Relaxed structures: Zn6S5Se

In Zn6S5Se, a fraction x of the Zn atoms was replaced by Cd. Every composition used one cell of 12 atoms with 6 of these sites, and the atoms and the lattice relaxed.

Zn6S5Se (C222), relaxed in HSE06 (our DFT code):
{"group": "C222", "cell": {"a": 5.471, "b": 16.408, "c": 5.471}, "sites": [["S", "2c", 0, 0.5, 0.5], ["S", "4g", 0, 0.3324, 0], ["S", "4h", 0, 0.1686, 0.5], ["Se", "2a", 0, 0, 0], ["Zn", "4k", 0.25, 0.25, 0.753], ["Zn", "8l", 0.2434, 0.4138, 0.2577]]}

Zn6S5Se (C222), relaxed in PBEsol (our DFT code):
{"group": "C222", "cell": {"a": 5.403, "b": 16.202, "c": 5.403}, "sites": [["S", "2c", 0, 0.5, 0.5], ["S", "4g", 0, 0.3324, 0], ["S", "4h", 0, 0.1687, 0.5], ["Se", "2a", 0, 0, 0], ["Zn", "4k", 0.25, 0.25, 0.7532], ["Zn", "8l", 0.2431, 0.4137, 0.2582]]}

Zn6S5Se (C222), relaxed in SG4 (VASP):
{"group": "C222", "cell": {"a": 5.403, "b": 16.199, "c": 5.404}, "sites": [["S", "2c", 0, 0.5, 0.5], ["S", "4g", 0, 0.3325, 0], ["S", "4h", 0, 0.1688, 0.5], ["Se", "2a", 0, 0, 0], ["Zn", "4k", 0.25, 0.25, 0.7537], ["Zn", "8l", 0.2431, 0.4136, 0.2586]]}

Zn6S5Se (C222), relaxed in r2SCAN+D3(BJ)-ATM (our DFT code):
{"group": "C222", "cell": {"a": 5.415, "b": 16.238, "c": 5.415}, "sites": [["S", "2c", 0, 0.5, 0.5], ["S", "4g", 0, 0.3324, 0], ["S", "4h", 0, 0.1687, 0.5], ["Se", "2a", 0, 0, 0], ["Zn", "4k", 0.25, 0.25, 0.7531], ["Zn", "8l", 0.2432, 0.4137, 0.258]]}

Zn6S5Se (C222), relaxed in HISS (our DFT code):
{"group": "C222", "cell": {"a": 5.436, "b": 16.303, "c": 5.436}, "sites": [["S", "2c", 0, 0.5, 0.5], ["S", "4g", 0, 0.3324, 0], ["S", "4h", 0, 0.1686, 0.5], ["Se", "2a", 0, 0, 0], ["Zn", "4k", 0.25, 0.25, 0.753], ["Zn", "8l", 0.2434, 0.4138, 0.2577]]}

Zn6S5Se (C222), relaxed in AM05 (SIESTA):
{"group": "C222", "cell": {"a": 5.451, "b": 16.338, "c": 5.452}, "sites": [["S", "2c", 0, 0.5, 0.5], ["S", "4g", 0, 0.3324, 0], ["S", "4h", 0, 0.1689, 0.5], ["Se", "2a", 0, 0, 0], ["Zn", "4k", 0.25, 0.25, 0.7537], ["Zn", "8l", 0.2425, 0.4134, 0.2593]]}

Zn5CdS5Se (P2), relaxed in PBEsol (our DFT code):
{"group": "P2", "cell": {"a": 5.481, "b": 5.481, "c": 8.653, "beta": 108.42}, "sites": [["Cd", "1b", 0, 0.7537, 0.5], ["S", "1c", 0.5, 0.5038, 0], ["S", "2e", 0.1759, 0.4856, 0.3265], ["S", "2e", 0.3509, 0.0145, 0.6758], ["Se", "1a", 0, 0.9955, 0], ["Zn", "1d", 0.5, 0.2468, 0.5], ["Zn", "2e", 0.1737, 0.2582, 0.8343], ["Zn", "2e", 0.3418, 0.7418, 0.1695]]}

Zn5CdS5Se (P2), relaxed in r2SCAN (our DFT code):
{"group": "P2", "cell": {"a": 5.518, "b": 5.518, "c": 8.709, "beta": 108.41}, "sites": [["Cd", "1b", 0, 0.7536, 0.5], ["S", "1c", 0.5, 0.5039, 0], ["S", "2e", 0.1761, 0.4853, 0.3262], ["S", "2e", 0.3514, 0.0147, 0.676], ["Se", "1a", 0, 0.9954, 0], ["Zn", "1d", 0.5, 0.247, 0.5], ["Zn", "2e", 0.1737, 0.2579, 0.8346], ["Zn", "2e", 0.3414, 0.7421, 0.1692]]}

Zn5CdS5Se (P2), relaxed in r2SCAN+D3(BJ)-ATM (our DFT code):
{"group": "P2", "cell": {"a": 5.497, "b": 5.497, "c": 8.676, "beta": 108.41}, "sites": [["Cd", "1b", 0, 0.7537, 0.5], ["S", "1c", 0.5, 0.504, 0], ["S", "2e", 0.1761, 0.4852, 0.3262], ["S", "2e", 0.3514, 0.0149, 0.6761], ["Se", "1a", 0, 0.9953, 0], ["Zn", "1d", 0.5, 0.247, 0.5], ["Zn", "2e", 0.1737, 0.258, 0.8347], ["Zn", "2e", 0.3416, 0.742, 0.1693]]}

Zn2Cd4S5Se (P1), relaxed in PBEsol (our DFT code):
12
Lattice="2.8829 -8.5325 -0.014 2.8514 8.522 0.0067 -0.0073 0.0069 5.6988" pbc="T T T"
S 2.926 2.947 0.113
Zn 1.44 -4.203 1.4
Cd 4.27 -1.496 1.462
Cd 1.45 1.424 1.477
S 2.804 -5.556 2.732
S 3.006 5.647 2.844
S 2.797 -0.102 2.954
Zn 1.476 -1.54 4.222
Cd 4.247 1.516 4.236
Cd 4.305 -4.231 4.28
Se 0.061 -0.089 5.58
S 2.725 -2.858 5.689

Zn2Cd4S5Se (P1), relaxed in r2SCAN (our DFT code):
12
Lattice="2.9108 -8.594 -0.0149 2.8756 8.5823 0.0074 -0.0075 0.0074 5.7446" pbc="T T T"
S 2.954 2.971 0.118
Zn 1.454 -4.231 1.412
Cd 4.31 -1.51 1.473
Cd 1.462 1.431 1.488
S 2.83 -5.594 2.75
S 3.037 5.688 2.868
S 2.822 -0.107 2.98
Cd 4.346 -4.259 4.314
Zn 1.488 -1.55 4.258
Cd 4.286 1.527 4.271
Se 0.062 -0.091 5.623
S 2.745 -2.879 5.734

Zn2Cd4S5Se (P1), relaxed in SG4 (VASP):
12
Lattice="2.888 -8.5354 -0.0151 2.8535 8.5239 0.0071 -0.0079 0.0074 5.705" pbc="T T T"
S 2.927 2.949 0.117
Zn 1.442 -4.204 1.399
Cd 4.275 -1.496 1.464
Cd 1.449 1.42 1.481
S 2.808 -5.555 2.731
S 3.012 5.648 2.846
S 2.801 -0.104 2.961
Zn 1.48 -1.545 4.225
Cd 4.251 1.522 4.243
Cd 4.312 -4.23 4.284
Se 0.062 -0.092 5.581
S 2.725 -2.859 5.695

Zn2Cd4S5Se (P1), relaxed in r2SCAN+D3(BJ)-ATM (our DFT code):
12
Lattice="2.9008 -8.5584 -0.015 2.8645 8.5463 0.0074 -0.0076 0.0075 5.7219" pbc="T T T"
S 2.941 2.958 0.119
Zn 1.449 -4.213 1.406
Cd 4.295 -1.504 1.468
Cd 1.456 1.422 1.483
S 2.821 -5.57 2.737
S 3.026 5.663 2.856
S 2.812 -0.107 2.969
Zn 1.483 -1.545 4.241
Cd 4.33 -4.242 4.298
Cd 4.269 1.525 4.254
Se 0.06 -0.091 5.598
S 2.735 -2.867 5.711

Zn2Cd4S5Se (P1), relaxed in HISS (our DFT code):
12
Lattice="2.8966 -8.5792 -0.0135 2.8658 8.569 0.0068 -0.0066 0.0067 5.7296" pbc="T T T"
S 2.94 2.96 0.106
Zn 1.447 -4.23 1.409
Cd 4.29 -1.505 1.469
Cd 1.458 1.438 1.482
S 2.82 -5.593 2.754
S 3.015 5.681 2.861
S 2.813 -0.098 2.962
Zn 1.481 -1.541 4.247
Cd 4.327 -4.253 4.304
Cd 4.272 1.514 4.261
Se 0.06 -0.085 5.62
S 2.743 -2.874 5.72

Zn2Cd4S5Se (P1), relaxed in AM05 (SIESTA):
12
Lattice="2.9053 -8.6018 -0.0153 2.8687 8.5896 0.0073 -0.0081 0.0075 5.7417" pbc="T T T"
S 2.939 2.962 0.106
Zn 1.453 -4.244 1.407
Cd 4.298 -1.506 1.475
Cd 1.458 1.439 1.493
S 2.831 -5.606 2.762
S 3.014 5.689 2.863
S 2.821 -0.096 2.967
Zn 1.486 -1.551 4.249
Cd 4.337 -4.264 4.316
Cd 4.274 1.527 4.267
Se 0.057 -0.083 5.628
S 2.753 -2.88 5.732

ZnCd5S5Se (P2), relaxed in HSE06 (our DFT code):
{"group": "P2", "cell": {"a": 5.849, "b": 5.849, "c": 9.245, "beta": 108.41}, "sites": [["Cd", "1b", 0, 0.7531, 0.5], ["Cd", "2e", 0.168, 0.2573, 0.8242], ["Cd", "2e", 0.3457, 0.7426, 0.1792], ["S", "1c", 0.5, 0.5032, 0], ["S", "2e", 0.186, 0.4861, 0.3478], ["S", "2e", 0.3397, 0.0138, 0.6542], ["Se", "1a", 0, 0.9963, 0], ["Zn", "1d", 0.5, 0.2476, 0.5]]}

ZnCd5S5Se (P2), relaxed in r2SCAN+D3(BJ)-ATM (our DFT code):
{"group": "P2", "cell": {"a": 5.813, "b": 5.814, "c": 9.185, "beta": 108.4}, "sites": [["Cd", "1b", 0, 0.7533, 0.5], ["Cd", "2e", 0.1676, 0.2576, 0.8241], ["Cd", "2e", 0.3467, 0.7424, 0.1805], ["S", "1c", 0.5, 0.5037, 0], ["S", "2e", 0.1876, 0.4847, 0.349], ["S", "2e", 0.3401, 0.0154, 0.6532], ["Se", "1a", 0, 0.9953, 0], ["Zn", "1d", 0.5, 0.2475, 0.5]]}

Cd6S5Se (C222), relaxed in HSE06 (our DFT code):
{"group": "C222", "cell": {"a": 5.929, "b": 17.78, "c": 5.929}, "sites": [["Cd", "4k", 0.25, 0.25, 0.7528], ["Cd", "8l", 0.2441, 0.414, 0.2573], ["S", "2c", 0, 0.5, 0.5], ["S", "4g", 0, 0.3325, 0], ["S", "4h", 0, 0.1686, 0.5], ["Se", "2a", 0, 0, 0]]}

Cd6S5Se (C222), relaxed in PBEsol (our DFT code):
{"group": "C222", "cell": {"a": 5.868, "b": 17.593, "c": 5.868}, "sites": [["Cd", "4k", 0.25, 0.25, 0.7531], ["Cd", "8l", 0.244, 0.4139, 0.2577], ["S", "2c", 0, 0.5, 0.5], ["S", "4g", 0, 0.3325, 0], ["S", "4h", 0, 0.1687, 0.5], ["Se", "2a", 0, 0, 0]]}

Cd6S5Se (C222), relaxed in SG4 (VASP):
{"group": "C222", "cell": {"a": 5.877, "b": 17.619, "c": 5.877}, "sites": [["Cd", "4k", 0.25, 0.25, 0.7533], ["Cd", "8l", 0.244, 0.4138, 0.2578], ["S", "2c", 0, 0.5, 0.5], ["S", "4g", 0, 0.3325, 0], ["S", "4h", 0, 0.1687, 0.5], ["Se", "2a", 0, 0, 0]]}

Cd6S5Se (C222), relaxed in r2SCAN+D3(BJ)-ATM (our DFT code):
{"group": "C222", "cell": {"a": 5.898, "b": 17.681, "c": 5.898}, "sites": [["Cd", "4k", 0.25, 0.25, 0.7531], ["Cd", "8l", 0.2441, 0.4139, 0.2576], ["S", "2c", 0, 0.5, 0.5], ["S", "4g", 0, 0.3325, 0], ["S", "4h", 0, 0.1687, 0.5], ["Se", "2a", 0, 0, 0]]}

Cd6S5Se (C222), relaxed in HISS (our DFT code):
{"group": "C222", "cell": {"a": 5.895, "b": 17.678, "c": 5.895}, "sites": [["Cd", "4k", 0.25, 0.25, 0.7528], ["Cd", "8l", 0.2441, 0.414, 0.2573], ["S", "2c", 0, 0.5, 0.5], ["S", "4g", 0, 0.3325, 0], ["S", "4h", 0, 0.1686, 0.5], ["Se", "2a", 0, 0, 0]]}

Cd6S5Se (C222), relaxed in AM05 (SIESTA):
{"group": "C222", "cell": {"a": 5.905, "b": 17.707, "c": 5.904}, "sites": [["Cd", "4k", 0.25, 0.25, 0.7532], ["Cd", "8l", 0.2437, 0.4139, 0.2579], ["S", "2c", 0, 0.5, 0.5], ["S", "4g", 0, 0.3325, 0], ["S", "4h", 0, 0.1687, 0.5], ["Se", "2a", 0, 0, 0]]}
